Relaxed structures: HFeO2

Biaxial strain was applied to HFeO2 in the (001) plane. Positive strain is tensile. The atoms and the rest of the lattice relaxed, so that the only stress is the imposed one.

HFeO2 (Pnma), spin-polarized, not the ground state, relaxed in PBE (VASP):
{"group": "Pnma", "cell": {"a": 9.934, "b": 3.007, "c": 4.642}, "sites": [["Fe", "4c", 0.1435, 0.75, 0.5595], ["H", "4c", 0.0899, 0.25, 0.1028], ["O", "4c", 0.0529, 0.25, 0.3044], ["O", "4c", 0.1988, 0.25, 0.8194]]}

HFeO2 (Pnma), -0.75% biaxial strain in the (001) plane, spin-polarized, not the ground state, relaxed in PBE (VASP):
{"group": "Pnma", "cell": {"a": 9.86, "b": 2.985, "c": 4.65}, "sites": [["Fe", "4c", 0.1434, 0.75, 0.5596], ["H", "4c", 0.0901, 0.25, 0.1028], ["O", "4c", 0.0529, 0.25, 0.3043], ["O", "4c", 0.1989, 0.25, 0.8196]]}

HFeO2 (Pnma), +0.75% biaxial strain in the (001) plane, spin-polarized, not the ground state, relaxed in PBE (VASP):
{"group": "Pnma", "cell": {"a": 10.009, "b": 3.03, "c": 4.622}, "sites": [["Fe", "4c", 0.1435, 0.75, 0.5587], ["H", "4c", 0.0899, 0.25, 0.1018], ["O", "4c", 0.0532, 0.25, 0.3042], ["O", "4c", 0.1986, 0.25, 0.8161]]}

HFeO2 (Pnma), +1.5% biaxial strain in the (001) plane, spin-polarized, not the ground state, relaxed in PBE (VASP):
{"group": "Pnma", "cell": {"a": 10.083, "b": 3.053, "c": 4.622}, "sites": [["Fe", "4c", 0.1433, 0.75, 0.5602], ["H", "4c", 0.091, 0.25, 0.1022], ["O", "4c", 0.055, 0.25, 0.3047], ["O", "4c", 0.1969, 0.25, 0.8131]]}

HFeO2 (Pnma), +1.5% biaxial strain in the (001) plane, other dimensions held, spin-polarized, not the ground state, relaxed in PBE (VASP):
{"group": "Pnma", "cell": {"a": 10.083, "b": 3.053, "c": 4.642}, "sites": [["Fe", "4c", 0.1432, 0.75, 0.5619], ["H", "4c", 0.0914, 0.25, 0.1039], ["O", "4c", 0.0557, 0.25, 0.3056], ["O", "4c", 0.1963, 0.25, 0.8129]]}
